Relaxed structures: As2S5

The amount of Te in As2S5 was varied, by putting it in place of one S atom (next to 2 As) in cells of 42 and 14 atoms. In each cell the atoms and the lattice relaxed.

As2S5 (Fdd2), relaxed in r2SCAN (our DFT code):
{"group": "Fdd2", "cell": {"a": 11.205, "b": 23.016, "c": 6.568}, "sites": [["As", "16b", 0.0832, 0.0605, 0.9981], ["S", "8a", 0, 0, 0.2317], ["S", "16b", 0.0388, 0.1474, 0.1445], ["S", "16b", 0.0723, 0.4398, 0.2577]]}

As2S5 (Fdd2), relaxed in SOGGA11 (VASP) (doubtful: it relaxed to a cell whose proportions differ from the given one's by over 8%):
{"group": "Fdd2", "cell": {"a": 12.678, "b": 23.068, "c": 7.242}, "sites": [["As", "16b", 0.0764, 0.058, 0.9862], ["S", "8a", 0, 0, 0.2036], ["S", "16b", 0.0612, 0.1424, 0.1512], ["S", "16b", 0.0657, 0.435, 0.277]]}

As2S5 (Fdd2), relaxed in r2SCAN+SOC (our DFT code):
{"group": "Fdd2", "cell": {"a": 11.21, "b": 23.02, "c": 6.564}, "sites": [["As", "16b", 0.0833, 0.0605, 0.998], ["S", "8a", 0, 0, 0.2318], ["S", "16b", 0.0391, 0.1473, 0.1447], ["S", "16b", 0.0722, 0.4398, 0.2575]]}

Te substituting for S (next to 2 As) in As2S5 (Fdd2), 3.33% Te, relaxed in HSE06 (our DFT code) (doubtful):
42
Lattice="11.4469 -0.074 0 -5.7235 0.037 10.5135 -5.6451 -11.5608 0" pbc="T T T"
As 4.829 -10.264 0.087
As 0.973 -1.37 0.087
S -2.823 -5.78 0.324
S -3.35 -9.098 0.827
S 9.152 -2.536 0.827
S -4.91 -10.116 1.666
S -0.736 -1.445 1.666
Te 5.723 -0.037 1.669
As -3.797 -7.134 1.853
As -1.848 -4.427 1.853
S -0.523 -8.132 2.594
S 6.325 -3.503 2.594
S -2.097 -7.15 3.442
S -3.548 -4.411 3.442
As -0.934 -10.12 3.557
As 6.735 -1.515 3.557
S 2.901 -5.817 3.752
S 2.377 -9.147 4.195
S 3.425 -2.488 4.195
S 0.835 -10.168 5.059
S 4.966 -1.467 5.059
As 1.964 -7.209 5.272
As 3.838 -4.426 5.272
S 0 0 5.434
S -6.202 -8.21 5.939
S 0.557 -3.351 5.939
S 3.696 -7.29 6.826
S 2.106 -4.344 6.826
As -6.617 -10.186 6.953
As 0.972 -1.375 6.953
S -2.823 -5.78 7.308
S -3.352 -9.097 7.73
S -2.293 -2.464 7.73
S -4.913 -10.134 8.54
S -0.732 -1.426 8.54
As -3.769 -7.17 8.823
As -1.876 -4.391 8.823
S 5.723 -0.037 9.081
S -0.496 -8.269 9.544
S -5.149 -3.291 9.544
S -2.054 -7.254 10.393
S -3.592 -4.307 10.393

Te substituting for S (next to 2 As) in As2S5 (Fdd2), 3.33% Te, relaxed in PBEsol (our DFT code):
42
Lattice="10.5358 -0.0659 0 -5.2679 0.0329 9.8175 -5.2022 -11.2866 0" pbc="T T T"
S -2.601 -5.643 0.104
S -2.758 -9.043 0.83
S 8.092 -2.309 0.83
Te 5.268 -0.033 1.431
S -4.365 -10.051 1.612
S -0.837 -1.235 1.612
As -3.484 -7.032 1.669
As -1.718 -4.254 1.669
S -0.169 -7.821 2.52
S 5.503 -3.532 2.52
S -1.784 -6.816 3.293
S 2.667 -5.676 3.329
S -3.418 -4.471 3.293
As -0.855 -9.827 3.354
As 6.188 -1.525 3.354
S 2.504 -9.092 4.012
S 2.83 -2.261 4.012
S 0 0 4.838
S 0.925 -10.082 4.87
As 1.819 -7.088 4.894
As 3.515 -4.265 4.894
S 4.408 -1.27 4.87
S -5.367 -7.823 5.608
S 0.165 -3.463 5.608
As -6.07 -9.866 6.392
As 0.868 -1.421 6.392
S 3.575 -6.932 6.474
S 1.759 -4.421 6.474
S -2.601 -5.643 6.599
S -2.735 -9.058 7.28
S -2.467 -2.228 7.28
S -4.363 -10.068 8.014
S -0.839 -1.218 8.014
As -3.453 -7.066 8.15
As -1.749 -4.221 8.15
S 5.268 -0.033 8.258
S -0.126 -7.884 8.979
S -5.076 -3.403 8.979
As -0.81 -9.911 9.815
S -1.74 -6.892 9.766
S -3.462 -4.395 9.766
As -4.392 -1.376 9.815

Te substituting for S (next to 2 As) in As2S5 (Fdd2), 3.33% Te, relaxed in r2SCAN (our DFT code):
42
Lattice="11.1585 -0.0703 0 -5.5792 0.0352 10.0355 -5.5067 -11.5728 0" pbc="T T T"
As 4.712 -10.243 0.033
As 0.94 -1.4 0.033
S -2.753 -5.786 0.204
S -3.163 -9.16 0.786
S 8.815 -2.484 0.786
S -4.724 -10.173 1.633
S -0.782 -1.4 1.633
Te 5.579 -0.035 1.555
As -3.705 -7.165 1.739
As -1.802 -4.408 1.739
S -0.424 -8.105 2.527
S 6.075 -3.538 2.527
As -0.915 -10.108 3.45
S -2.003 -7.112 3.36
S -3.503 -4.46 3.36
As 6.567 -1.535 3.45
S 2.826 -5.822 3.503
S 2.412 -9.213 4.044
S 3.239 -2.43 4.044
S 0.877 -10.209 4.955
As 1.921 -7.231 5.04
As 3.731 -4.412 5.04
S 4.775 -1.434 4.955
S 0 0 5.047
S -5.929 -8.14 5.664
S 0.422 -3.433 5.664
As -6.439 -10.164 6.576
S 3.686 -7.246 6.597
S 1.966 -4.397 6.597
As 0.932 -1.409 6.576
S -2.753 -5.786 6.845
S -3.147 -9.17 7.359
S -2.359 -2.403 7.359
S -4.716 -10.193 8.177
S -0.791 -1.38 8.177
As -3.667 -7.202 8.368
As -1.84 -4.371 8.368
S 5.579 -0.035 8.54
S -0.374 -8.207 9.101
S -5.132 -3.366 9.101
S -1.937 -7.206 9.961
S -3.57 -4.367 9.961

Te substituting for S (next to 2 As) in As2S5 (Fdd2), 3.33% Te, relaxed in SOGGA11 (VASP) (doubtful: it relaxed to a cell whose proportions differ from the given one's by over 8%):
42
Lattice="12.6733 -0.0316 0 -6.3366 0.0158 11.003 -6.2935 -11.6723 0" pbc="T T T"
As 5.418 -10.349 0.103
As 0.962 -1.355 0.103
S -3.147 -5.836 0.346
S -3.91 -9.108 0.759
S 10.29 -2.595 0.759
S -5.468 -10.119 1.63
S -0.825 -1.553 1.63
As -4.157 -7.143 1.92
As -2.136 -4.53 1.92
Te 6.337 -0.016 2.033
S -0.815 -8.273 2.704
S 7.195 -3.431 2.704
S -2.399 -7.236 3.498
S -3.895 -4.436 3.498
As -0.994 -10.197 3.914
As 7.374 -1.507 3.914
S 3.19 -5.852 4.049
S 2.393 -9.141 4.428
S 3.987 -2.563 4.428
S 0.833 -10.076 5.377
S 5.546 -1.628 5.377
As 2.246 -7.203 5.628
As 4.133 -4.501 5.628
S 0 0 5.765
S -7.069 -8.358 6.163
S 0.776 -3.315 6.163
S 4.069 -7.411 7.113
S 2.311 -4.293 7.113
As -7.251 -10.317 7.337
As 0.958 -1.355 7.337
S -3.147 -5.836 7.693
S -3.897 -9.122 8.004
S -2.396 -2.55 8.004
S -5.456 -10.146 8.858
S -0.838 -1.526 8.858
As -4.094 -7.209 9.25
As -2.199 -4.464 9.25
S 6.337 -0.016 9.54
S -0.739 -8.394 9.894
S -5.554 -3.278 9.894
S -2.305 -7.401 10.774
S -3.988 -4.271 10.774

Te substituting for S (next to 2 As) in As2S5 (Fdd2), 3.33% Te, relaxed in r2SCAN+SOC (our DFT code):
42
Lattice="11.1711 -0.0716 0 -5.5855 0.0358 10.0332 -5.5116 -11.5757 0" pbc="T T T"
As 4.712 -10.253 0.042
As 0.947 -1.395 0.042
S -2.756 -5.788 0.207
S -3.177 -9.158 0.787
S 8.836 -2.489 0.787
Te 5.586 -0.036 1.544
S -4.734 -10.173 1.641
S -0.778 -1.403 1.641
As -3.712 -7.162 1.742
As -1.8 -4.413 1.742
S -0.431 -8.109 2.52
S 6.091 -3.539 2.52
As -0.918 -10.113 3.443
S -2.008 -7.117 3.361
S -3.504 -4.459 3.361
As 6.577 -1.534 3.443
S 2.83 -5.824 3.494
S 2.409 -9.213 4.031
S 3.251 -2.435 4.031
S 0.876 -10.211 4.946
S 4.783 -1.437 4.946
As 1.92 -7.231 5.029
As 3.739 -4.416 5.029
S 0 0 5.045
S -5.945 -8.148 5.656
S 0.434 -3.428 5.656
As -6.452 -10.17 6.572
S 3.684 -7.252 6.589
S 1.975 -4.396 6.589
As 0.94 -1.405 6.572
S -2.756 -5.788 6.856
S -3.164 -9.165 7.361
S -2.348 -2.411 7.361
S -4.732 -10.192 8.177
S -0.78 -1.383 8.177
As -3.676 -7.2 8.378
As -1.835 -4.375 8.378
S 5.586 -0.036 8.547
S -0.386 -8.216 9.103
S -5.125 -3.36 9.103
S -1.945 -7.215 9.97
S -3.566 -4.361 9.97

Te substituting for S (next to 2 As) in As2S5 (Fdd2), 3.33% Te, relaxed in PBEsol+D3(BJ) (SIESTA) (doubtful: it relaxed to a cell whose proportions differ from the given one's by over 8%):
42
Lattice="10.1148 -0.0571 0 -5.0574 0.0285 9.0099 -5.0031 -11.2257 0" pbc="T T T"
As 4.293 -9.829 0.009
As 0.818 -1.454 0.009
S 3.552 -6.81 0.071
S 1.56 -4.472 0.071
S -2.424 -9.06 0.59
S 7.535 -2.223 0.59
As -3.335 -7.056 1.435
As -1.668 -4.17 1.435
Te 5.057 -0.029 1.363
S -3.975 -10.063 1.537
S -1.028 -1.163 1.537
S 0.011 -7.758 2.332
S 5.101 -3.525 2.332
S 2.556 -5.641 2.956
S -1.604 -6.679 3.062
S -3.399 -4.547 3.062
As -0.835 -9.72 3.281
As 5.947 -1.563 3.281
S 2.554 -9.093 3.615
S 2.558 -2.19 3.615
S 0 0 4.273
As 1.752 -7.076 4.557
As 3.36 -4.206 4.557
S 1.068 -10.065 4.694
S 4.044 -1.218 4.694
S -4.942 -7.71 5.042
S -0.061 -3.516 5.042
As -5.809 -9.75 5.847
As 0.805 -1.476 5.847
S -2.502 -5.613 5.954
S 3.637 -6.812 6.067
S 1.474 -4.47 6.067
S -2.41 -9.072 6.625
S -2.593 -2.154 6.625
S -4.024 -10.101 7.423
S -0.979 -1.124 7.423
S 5.057 -0.029 7.437
As -3.306 -7.084 7.516
As -1.697 -4.142 7.516
S 0.062 -7.767 8.138
S -5.065 -3.459 8.138
S 2.556 -5.641 8.863

Te substituting for S (next to 2 As) in As2S5 (Fdd2), 10% Te, relaxed in HSE06 (our DFT code) (doubtful):
14
Lattice="-5.6816 0.095 3.5504 -5.6816 0.095 -3.5504 0.2009 -11.7552 3.5504" pbc="T T T"
S -6.396 -1.353 -1.991
As -10.336 -1.312 0.025
S -2.74 -5.83 0.338
S -3.212 -9.147 0.777
S -2.269 -2.514 0.777
S -4.767 -10.212 1.559
Te -5.682 0.095 1.706
As -3.683 -7.218 1.854
As -1.798 -4.442 1.854
S -0.412 -8.255 2.623
S -5.068 -3.405 2.623
S -1.988 -7.251 3.449
S -3.493 -4.409 3.449
As -0.826 -10.253 3.576

Te substituting for S (next to 2 As) in As2S5 (Fdd2), 10% Te, relaxed in PBEsol (our DFT code):
14
Lattice="-5.2031 0.0922 3.376 -5.2031 0.0922 -3.376 0.1823 -11.4915 3.376" pbc="T T T"
S -5.996 -1.153 -1.845
S -5.261 -7.836 -0.795
S -6.877 -6.823 -0.032
As -9.471 -1.341 -0.037
S -2.51 -5.7 0.159
S -2.401 -2.307 0.825
Te -5.203 0.092 1.434
S -4.228 -10.155 1.531
As -3.368 -7.113 1.714
As -1.652 -4.286 1.714
S -4.963 -3.471 2.581
As -0.753 -9.966 3.339
S -3.347 -4.484 3.344
S -7.823 -9 4.201

Te substituting for S (next to 2 As) in As2S5 (Fdd2), 10% Te, relaxed in r2SCAN (our DFT code):
14
Lattice="-5.5166 0.0968 3.4489 -5.5166 0.0968 -3.4489 0.1983 -11.7802 3.4489" pbc="T T T"
S -6.27 -1.308 -1.9
S -7.389 -7.123 -0.047
As -10.036 -1.337 0
S -2.659 -5.842 0.257
S -3.009 -9.208 0.768
S -2.31 -2.476 0.768
S -4.565 -10.278 1.549
Te -5.517 0.097 1.568
As -3.576 -7.252 1.781
As -1.743 -4.431 1.781
S -0.294 -8.222 2.573
S -5.025 -3.462 2.573
As -0.799 -10.25 3.448
S -3.446 -4.464 3.402

Te substituting for S (next to 2 As) in As2S5 (Fdd2), 10% Te, relaxed in BLYP (VASP) (doubtful: it relaxed to a cell whose proportions differ from the given one's by over 8%):
14
Lattice="-5.9338 0.1101 4.1982 -5.9338 0.1101 -4.1982 0.2306 -12.3769 4.1982" pbc="T T T"
S -6.598 -1.505 -2.524
As -10.77 -1.359 0.027
S -2.852 -6.133 0.675
S -3.452 -9.517 0.972
S -2.251 -2.75 0.972
S -5.039 -10.652 1.675
As -3.851 -7.582 2.189
As -1.852 -4.684 2.189
Te -5.934 0.11 2.351
S -0.523 -8.796 3.121
S -5.18 -3.471 3.121
S -2.123 -7.707 3.877
S -3.58 -4.559 3.877
As -0.867 -10.798 4.226

Te substituting for S (next to 2 As) in As2S5 (Fdd2), 10% Te, relaxed in SOGGA11 (VASP):
14
Lattice="-6.3253 -0.1042 3.7164 -6.3253 -0.1042 -3.7164 -0.1961 -12.2092 3.7164" pbc="T T T"
S -7.205 -2.041 -2.02
As -7.455 -10.633 0.243
As -11.717 -1.889 0.243
S -3.261 -6.157 0.293
S -4.081 -9.447 0.745
S -2.44 -2.867 0.745
S -5.642 -10.377 1.696
As -4.281 -7.461 1.866
As -2.24 -4.852 1.866
Te -6.325 -0.104 2.153
S -0.976 -8.693 2.629
S -5.546 -3.621 2.629
S -2.518 -7.6 3.435
S -4.004 -4.714 3.435

Te substituting for S (next to 2 As) in As2S5 (Fdd2), 10% Te, relaxed in r2SCAN+SOC (our DFT code):
14
Lattice="-5.5214 0.0977 3.4473 -5.5214 0.0977 -3.4473 0.2002 -11.7845 3.4473" pbc="T T T"
S -6.274 -1.31 -1.898
S -7.397 -7.125 -0.046
As -10.043 -1.336 0.001
S -2.661 -5.843 0.256
S -3.014 -9.208 0.766
S -2.307 -2.478 0.766
S -4.569 -10.279 1.549
Te -5.521 0.098 1.566
As -3.579 -7.253 1.78
As -1.742 -4.434 1.78
S -0.298 -8.225 2.572
S -5.024 -3.462 2.572
As -0.8 -10.253 3.448
S -3.445 -4.464 3.401

Te substituting for S (next to 2 As) in As2S5 (Fdd2), 10% Te, relaxed in PBEsol+D3(BJ) (SIESTA) (doubtful: it relaxed to a cell whose proportions differ from the given one's by over 8%):
14
Lattice="-4.9574 0.0925 3.1645 -4.9574 0.0925 -3.1645 0.1752 -11.4458 3.1645" pbc="T T T"
S -5.866 -1.102 -1.633
S -4.844 -7.764 -0.766
S -6.438 -6.702 0.04
As -8.999 -1.38 0.042
S -2.472 -2.259 0.678
Te -4.957 0.092 1.31
S -3.874 -10.159 1.532
As -3.227 -7.112 1.576
As -1.555 -4.241 1.576
S -4.895 -3.497 2.398
As -0.741 -9.881 3.207
S -7.349 -5.584 3.154
S -3.302 -4.558 3.205
S -7.267 -9.001 3.842
